TaVSe8 (P422)

This crystal was derived from TaNbTe8 (P422; itself made from NbTe4 by substitution) by replacing Nb by V, then replacing Te by Se.

How was it computed?
The geometry is from PBE (GPAW, 500 eV cutoff) under symmetry constraints. Values from the machine-learned potential PET-OMat-S follow a separate relaxation.

Computing times, on virtual CPUs of a shared server
Method | k-points | One run
PBE (GPAW) | 5×5×5 | 1.7 min on 4 CPUs
TPSS (VASP) | 5×5×5 | not given
PET-OMat-S | n/a | under 1 s on 1 CPU
One run is the wall time to compute the 10-atom cell from scratch, at fixed geometry with those k-points, plus any analysis of its bands, orbitals and charges, which differs between methods.

The density of states is a broadened average over interpolated bands, and can be 20% or more from the value at the Fermi level itself. The spins were started parallel, and another order may lie lower.

What does the calculation predict?
Formation energy (eV/atom): PBE gives −0.446, PET-OMat-S gives −0.446
Spin moment per atom (μB): PBE gives 0.05
Volume per atom (Å³): PBE gives 22.47, PET-OMat-S gives 22.10
Bulk modulus (GPa): PET-OMat-S gives 48
Density of states within 0.4 eV of E_F (states/eV per atom): PBE gives 0.30

It has no band gap in PBE, and the states at the Fermi level are mainly V d and Se p.

What is known of its stability?
At 0 K, PET-OMat-S finds no imaginary vibration in a supercell of 80 atoms.

Where are the atoms?
The crystal is tetragonal, P422 (No. 89), with a = 5.921 Å, c = 6.408 Å. Its sites are V 1a (0, 0, 0); Se 8p (0.135, 0.329, 0.243); Ta 1b (0, 0, 1/2).